Relaxed structures: In2PAs

Films of In2PAs with (110) faces were cut to different thicknesses. Each has the bulk's composition, and bare surfaces. The in-plane lattice was held at the bulk's, and all atoms relaxed.

The (110) surface of In2PAs (I-42d), 6.4 Å film, relaxed in PBE (VASP):
12
Lattice="7.4339 0.0002 0 -2.469 7.0119 0 0 0 17.3835" pbc="T T F"
As 2.45 3.543 6.244
P 4.956 7.005 6.372
In 2.275 0.985 6.887
In 4.815 4.522 6.941
In 6.442 0.761 8.682
P -1.066 3.386 8.692
In 1.435 4.189 8.702
As 1.427 6.885 8.692
In 4.781 4.475 10.443
In 2.309 1.033 10.497
P 2.486 3.516 11.011
As 7.388 0.018 11.14
